Relaxed structures: Mg3V2O8

In Mg3V2O8, one V atom in 4 was replaced by Ta or W. All runs used one cell of 26 atoms, in which the atoms and the lattice relaxed.

Mg3V2O8 (Cmce), relaxed in HSE06 (our DFT code):
{"group": "Cmce", "cell": {"a": 6.04, "b": 11.425, "c": 8.288}, "sites": [["Mg", "4a", 0, 0, 0], ["Mg", "8e", 0.25, 0.1357, 0.75], ["O", "8f", 0, 0.0017, 0.7541], ["O", "8f", 0, 0.2479, 0.2757], ["O", "16g", 0.2261, 0.1173, 0.4982], ["V", "8f", 0, 0.1203, 0.3804]]}

Mg3V2O8 (Cmce), relaxed in SG4 (VASP):
{"group": "Cmce", "cell": {"a": 6.034, "b": 11.428, "c": 8.299}, "sites": [["Mg", "4a", 0, 0, 0], ["Mg", "8e", 0.25, 0.1359, 0.75], ["O", "8f", 0, 0.003, 0.7544], ["O", "8f", 0, 0.2479, 0.2737], ["O", "16g", 0.229, 0.1175, 0.4992], ["V", "8f", 0, 0.1196, 0.3803]]}

Ta substituting for V in Mg3V2O8 (Cmce), 1 in 4, relaxed in HSE06 (our DFT code):
26
Lattice="-6.0678 0 0 -3.0339 5.7807 0.006 0 -0.0088 -8.3609" pbc="T T T"
O -7.435 4.407 -8.327
O -4.701 4.407 -8.327
Mg -3.034 5.711 -8.303
V -6.068 4.363 -7.35
O -6.068 2.893 -6.488
O -6.068 0.001 -6.288
Mg -4.535 1.568 -6.294
Mg -1.533 1.568 -6.294
O -6.068 5.762 -6.263
O -3.034 2.938 -6.085
V -3.034 4.377 -5.185
O -4.589 1.369 -4.262
O -1.479 1.369 -4.262
Mg -3.034 0.012 -4.21
O -7.753 4.454 -4.178
O -4.383 4.454 -4.178
Ta -6.068 1.371 -3.192
O -6.068 2.967 -2.277
O -3.034 0.024 -2.123
Mg -7.59 4.22 -2.047
Mg -4.545 4.22 -2.047
O -3.034 5.672 -1.966
O -3.034 2.848 -1.841
V -3.034 1.385 -0.979
O -4.413 1.334 -0.015
O -1.655 1.334 -0.015

Ta substituting for V in Mg3V2O8 (Cmce), 1 in 4, relaxed in PBEsol (our DFT code):
26
Lattice="-6.0691 0 0 -3.0345 5.7759 0.0041 0 -0.006 -8.3671" pbc="T T T"
O -7.45 4.402 -8.339
O -4.688 4.402 -8.339
Mg -3.035 5.714 -8.314
V -6.069 4.368 -7.356
O -6.069 2.896 -6.475
O -6.069 0.021 -6.291
O -3.035 0.001 -6.271
Mg -4.536 1.573 -6.3
Mg -1.533 1.573 -6.3
O -3.035 2.94 -6.107
V -3.035 4.384 -5.191
O -4.579 1.381 -4.264
O -1.49 1.381 -4.264
Mg -3.035 0.01 -4.21
O -7.742 4.453 -4.176
O -4.397 4.453 -4.176
Ta -6.069 1.361 -3.196
O -6.069 2.951 -2.264
O -3.035 0.003 -2.126
Mg -7.592 4.21 -2.054
Mg -4.547 4.21 -2.054
O -3.035 5.657 -1.97
O -3.035 2.843 -1.861
V -3.035 1.375 -0.984
O -4.427 1.334 -0.011
O -1.642 1.334 -0.011

Ta substituting for V in Mg3V2O8 (Cmce), 1 in 4, relaxed in r2SCAN (our DFT code):
26
Lattice="-6.0577 0 0 -3.0288 5.7813 0.0065 0 -0.0095 -8.3584" pbc="T T T"
O -7.438 4.403 -8.329
O -4.678 4.403 -8.329
Mg -3.029 5.717 -8.304
V -6.058 4.363 -7.346
O -6.058 2.892 -6.465
O -6.058 0.012 -6.286
O -3.029 -0.006 -6.265
Mg -4.528 1.567 -6.292
Mg -1.53 1.567 -6.292
O -3.029 2.934 -6.102
V -3.029 4.376 -5.185
O -4.572 1.375 -4.259
O -1.485 1.375 -4.259
Mg -3.029 0.007 -4.207
O -7.724 4.448 -4.171
O -4.391 4.448 -4.171
Ta -6.058 1.374 -3.189
O -6.058 2.962 -2.257
O -3.029 0.009 -2.123
Mg -7.578 4.22 -2.049
Mg -4.538 4.22 -2.049
O -3.029 5.668 -1.968
O -3.029 2.85 -1.861
V -3.029 1.384 -0.982
O -4.421 1.339 -0.01
O -1.637 1.339 -0.01

Ta substituting for V in Mg3V2O8 (Cmce), 1 in 4, relaxed in SG4 (VASP):
26
Lattice="-6.0616 0 0 -3.0308 5.7756 0.0034 0 -0.0049 -8.3667" pbc="T T T"
O -7.445 4.403 -8.342
O -4.679 4.403 -8.342
Mg -3.031 5.714 -8.314
V -6.062 4.369 -7.356
O -6.062 2.896 -6.472
O -6.062 0.025 -6.293
O -3.031 0.005 -6.269
Mg -4.53 1.572 -6.299
Mg -1.531 1.572 -6.299
O -3.031 2.94 -6.111
V -3.031 4.385 -5.193
O -4.569 1.382 -4.268
O -1.493 1.382 -4.268
Mg -3.031 0.011 -4.21
O -7.729 4.455 -4.174
O -4.395 4.455 -4.174
Ta -6.062 1.359 -3.196
O -6.062 2.953 -2.262
O -3.031 0.001 -2.128
Mg -7.582 4.211 -2.054
Mg -4.541 4.211 -2.054
O -3.031 5.652 -1.968
O -3.031 2.843 -1.863
V -3.031 1.374 -0.983
O -4.426 1.334 -0.009
O -1.635 1.334 -0.009

W substituting for V in Mg3V2O8 (Cmce), 1 in 4, spin-polarized, relaxed in HSE06 (our DFT code):
26
Lattice="-6.0632 0 0 -3.0316 5.7559 0.0116 0 -0.0163 -8.4077" pbc="T T T"
Mg -3.032 5.654 -8.286
V -6.063 4.348 -7.415
O -6.063 2.9 -6.539
Mg -4.538 1.54 -6.382
Mg -1.525 1.54 -6.382
O -6.063 0.079 -6.334
O -6.063 5.726 -6.298
O -3.032 2.845 -6.139
V -3.032 4.307 -5.185
O -4.632 1.406 -4.22
O -1.431 1.406 -4.22
Mg -6.063 5.606 -4.248
O -7.717 4.48 -4.077
O -4.41 4.48 -4.077
W -6.063 1.341 -3.21
O -6.063 2.851 -2.28
O -3.032 0.022 -2.135
Mg -7.585 4.21 -2.085
Mg -4.541 4.21 -2.085
O -3.032 5.738 -1.969
O -3.032 2.864 -1.859
V -3.032 1.389 -1.003
O -4.411 1.331 -0.049
O -1.653 1.331 -0.049
O -7.427 4.396 0
O -4.699 4.396 0

W substituting for V in Mg3V2O8 (Cmce), 1 in 4, spin-polarized, relaxed in PBEsol (our DFT code):
26
Lattice="-6.0636 0 0 -3.0318 5.7619 0.0317 0 -0.0457 -8.373" pbc="T T T"
O -7.457 4.354 -8.344
O -4.67 4.354 -8.344
Mg -3.032 5.646 -8.244
V -6.064 4.333 -7.343
Mg -4.527 1.541 -6.37
Mg -1.537 1.541 -6.37
O -6.064 2.863 -6.441
O -6.064 0.024 -6.267
O -3.032 -0.001 -6.259
O -3.032 2.871 -6.066
V -3.032 4.33 -5.145
O -4.619 1.377 -4.213
O -1.445 1.377 -4.213
Mg -6.064 5.635 -4.205
O -7.721 4.427 -4.093
O -4.406 4.427 -4.093
W -6.064 1.349 -3.196
O -6.064 2.865 -2.258
O -6.064 5.725 -2.13
Mg -7.581 4.203 -2.021
Mg -4.546 4.203 -2.021
O -3.032 5.718 -1.972
O -3.032 2.86 -1.894
V -3.032 1.371 -1.01
O -4.443 1.328 -0.04
O -1.62 1.328 -0.04

W substituting for V in Mg3V2O8 (Cmce), 1 in 4, spin-polarized, relaxed in r2SCAN (our DFT code):
26
Lattice="-6.0547 0 0 -3.0273 5.7579 0.0139 0 -0.0196 -8.3969" pbc="T T T"
Mg -3.027 5.661 -8.276
V -6.055 4.346 -7.396
O -6.055 2.895 -6.503
Mg -4.532 1.537 -6.371
Mg -1.522 1.537 -6.371
O -6.055 0.082 -6.323
O -6.055 5.742 -6.284
O -3.027 2.845 -6.149
V -3.027 4.305 -5.182
O -4.612 1.407 -4.216
O -1.443 1.407 -4.216
Mg -6.055 5.619 -4.237
O -7.695 4.468 -4.075
O -4.414 4.468 -4.075
W -6.055 1.346 -3.205
O -6.055 2.856 -2.261
O -3.027 0.005 -2.137
Mg -7.574 4.21 -2.076
Mg -4.536 4.21 -2.076
O -3.027 5.732 -1.969
O -3.027 2.865 -1.879
V -3.027 1.387 -1.004
O -4.423 1.334 -0.045
O -1.631 1.334 -0.045
O -7.431 4.393 -0.001
O -4.678 4.393 -0.001
